Relaxed structures from a DFT study of Ru on Nb's site in Nb2O5 (C2/c)

They can include metastable forms and reference structures, such as a clean host or a free molecule. Learned potentials proposed many of the starting structures, and made any amorphous part.

A periodic cell (Nb19O50Ru, charge -3), relaxed in DD-RSH-CAM:
70
Lattice="6.3972 -7.3394 0.0298 -7.8231 -2.4465 5.3619 -4.9713 -7.3394 -5.4214" pbc="T T T"
Nb -0.618 -13.542 -4.114
O -5.359 -6.761 -4.062
Nb -3.534 -11.093 -4.025
Ru -3.426 -6.102 -3.817
O -1.718 -15.044 -3.389
O -1.749 -10.109 -3.412
O -4.245 -9.541 -2.815
O 2.193 -11.946 -2.74
O -0.743 -12.485 -2.627
O -7.136 -10.052 -2.649
O -0.777 -7.586 -2.627
O -3.224 -11.881 -2.074
O 3.164 -9.424 -2.016
O -3.248 -7.051 -1.924
Nb -1.501 -11.069 -1.452
O -6.081 -12.783 -1.402
O 0.316 -10.375 -1.382
Nb -7.839 -8.522 -1.418
O -6.04 -7.928 -1.377
Nb -1.519 -6.1 -1.421
O 0.338 -5.512 -1.36
Nb 2.106 -10.957 -1.315
Nb -4.247 -8.576 -1.341
Nb 2.122 -6.072 -1.309
Nb -4.335 -13.602 -1.211
O -2.373 -14.341 -0.691
O -8.814 -11.937 -0.745
O -2.456 -9.464 -0.691
O 3.954 -7.011 -0.665
O -2.446 -4.565 -0.704
O -4.884 -14.887 -0.16
O -4.936 -10.025 -0.09
O 1.481 -7.609 -0.104
O -4.937 -5.126 -0.103
O 1.462 -2.707 -0.065
O -7.861 -14.437 0.039
O -7.818 -9.528 0.036
O -1.464 -11.966 0.082
O -1.458 -7.064 0.071
O -1.478 -2.18 0.077
O -10.242 -10.205 0.544
O 2.387 -5.217 0.648
O -3.955 -12.536 0.671
O -3.956 -7.643 0.685
O -3.948 -2.76 0.673
Nb -8.638 -11.011 1.249
O -6.754 -11.639 1.284
O -0.359 -9.188 1.339
Nb -2.158 -8.6 1.282
O -6.729 -6.737 1.335
Nb -8.535 -6.119 1.288
O -0.383 -4.3 1.316
Nb -2.182 -3.687 1.301
Nb -5 -11.053 1.368
Nb 1.445 -8.536 1.415
Nb -4.951 -6.119 1.371
O -9.438 -7.598 1.947
O -3.144 -10.087 2.004
O -3.148 -5.215 1.995
O -5.645 -9.538 2.589
O 0.777 -7.107 2.583
O -5.608 -4.654 2.628
O -2.175 -7.585 2.748
O -8.56 -5.104 2.764
O -4.676 -7.031 3.352
O -4.658 -2.133 3.365
Nb -2.881 -10.981 3.995
O -1.078 -10.36 4.032
Nb -2.862 -6.09 4
Nb -5.689 -3.616 4.114

A periodic cell (Nb19O50Ru, charge +2, net moment 1 μB), relaxed in HSE06:
70
Lattice="6.3972 -7.3394 0.0298 -7.8231 -2.4465 5.3619 -4.9713 -7.3394 -5.4214" pbc="T T T"
Nb -0.814 -13.45 -4.072
Nb -3.546 -11.006 -4.058
O -5.212 -6.74 -3.986
Ru -3.572 -6.087 -3.886
O -1.719 -15.001 -3.38
O -1.726 -10.114 -3.382
O 2.151 -11.96 -2.835
O -4.234 -9.512 -2.841
O -0.741 -12.491 -2.591
O -7.165 -10.05 -2.619
O -0.734 -7.599 -2.592
O -3.235 -11.879 -2.065
O -3.252 -6.972 -2.092
O 3.166 -9.461 -2.002
Nb -4.181 -13.36 -1.384
Nb -1.418 -10.943 -1.354
Nb -7.857 -8.559 -1.407
Nb -4.253 -8.531 -1.357
O -6.064 -7.93 -1.364
Nb -1.397 -6.071 -1.379
Nb 2.181 -6.095 -1.36
O -6.015 -12.855 -1.341
Nb 2.18 -10.949 -1.306
O 0.375 -10.34 -1.341
O 0.376 -5.435 -1.343
O -2.503 -14.373 -0.694
O -8.852 -11.904 -0.708
O -2.455 -9.45 -0.719
O 3.959 -7.007 -0.669
O -2.441 -4.558 -0.706
O -4.942 -10.073 -0.175
O -4.936 -5.178 -0.165
O 1.464 -7.582 -0.102
O 1.473 -2.632 -0.087
O -4.912 -15.014 0.03
O -7.81 -14.455 0.077
O -1.483 -11.987 0.092
O -7.99 -9.545 0.094
O -1.475 -7.085 0.087
O -1.45 -2.172 0.116
O -3.959 -12.597 0.646
O -3.954 -7.689 0.636
O -3.956 -2.789 0.628
O -10.453 -10.023 0.689
O 2.469 -5.208 0.717
O -6.715 -11.702 1.348
Nb -8.461 -11.095 1.329
Nb -4.896 -11.036 1.322
O -0.356 -9.235 1.32
Nb -2.149 -8.581 1.317
O -6.759 -6.8 1.298
Nb -8.54 -6.163 1.291
Nb -4.949 -6.167 1.305
O -0.35 -4.325 1.343
Nb -2.162 -3.714 1.318
Nb 1.422 -8.592 1.356
O -3.165 -10.124 1.974
O -9.6 -7.699 1.974
O -3.165 -5.224 1.994
O -5.653 -9.527 2.531
O -5.683 -4.645 2.504
O 0.75 -7.099 2.614
O -2.169 -7.595 2.791
O -8.57 -5.165 2.762
O -4.679 -2.127 3.346
O -4.651 -7.009 3.365
Nb -2.854 -10.982 4.024
O -1.065 -10.338 4.03
Nb -2.865 -6.09 4.03
Nb -5.675 -3.661 3.96

A periodic cell (Nb19O50Ru, charge +2, net moment 1 μB), relaxed in DD-RSH-CAM:
70
Lattice="6.3972 -7.3394 0.0298 -7.8231 -2.4465 5.3619 -4.9713 -7.3394 -5.4214" pbc="T T T"
Nb -0.808 -13.449 -4.086
Nb -3.523 -10.987 -4.049
O -5.282 -6.686 -3.995
Ru -3.592 -6.023 -3.87
O -1.731 -14.995 -3.362
O -1.705 -10.11 -3.385
O 2.204 -12.007 -2.752
O -4.2 -9.511 -2.838
O -0.747 -12.467 -2.623
O -7.18 -10.044 -2.635
O -0.751 -7.601 -2.62
O -3.241 -11.889 -2.081
O -3.276 -6.992 -2.061
O 3.177 -9.477 -1.986
Nb -4.176 -13.348 -1.382
O -6.015 -12.871 -1.355
Nb -1.402 -10.95 -1.376
Nb -7.868 -8.567 -1.411
Nb -4.243 -8.529 -1.36
Nb -1.416 -6.093 -1.403
Nb 2.177 -6.097 -1.355
O 0.367 -5.487 -1.362
O 0.398 -10.364 -1.332
O -6.072 -7.993 -1.337
Nb 2.202 -10.92 -1.227
O -2.521 -14.392 -0.7
O -8.852 -11.904 -0.716
O -2.448 -9.467 -0.716
O 3.968 -7.02 -0.669
O -2.428 -4.569 -0.69
O -4.919 -10.087 -0.155
O 1.488 -7.578 -0.08
O -4.91 -5.172 -0.138
O 1.502 -2.615 -0.069
O -5.087 -14.995 0.019
O -7.855 -14.432 0.048
O -1.497 -11.999 0.046
O -8.028 -9.566 0.081
O -1.483 -7.097 0.06
O -1.453 -2.187 0.104
O -3.966 -12.605 0.627
O -3.956 -7.693 0.624
O -3.952 -2.779 0.631
O 2.468 -5.201 0.703
O -10.489 -9.965 0.763
Nb -8.422 -11.1 1.316
Nb -4.857 -11.018 1.334
O -0.354 -9.199 1.322
Nb -2.14 -8.575 1.292
O -6.757 -6.77 1.283
Nb -8.546 -6.159 1.278
Nb -4.945 -6.18 1.306
Nb -2.142 -3.716 1.322
O -6.694 -11.689 1.373
Nb 1.43 -8.559 1.382
O -0.333 -4.29 1.352
O -3.159 -10.122 1.973
O -9.591 -7.667 1.961
O -3.16 -5.214 1.995
O -5.68 -4.655 2.5
O -5.635 -9.541 2.554
O 0.753 -7.109 2.635
O -8.584 -5.146 2.727
O -2.192 -7.588 2.76
O -4.666 -7.018 3.346
O -4.682 -2.146 3.341
Nb -5.65 -3.694 3.947
Nb -2.838 -10.986 4.032
Nb -2.859 -6.101 4.003
O -7.444 -3.048 4.007
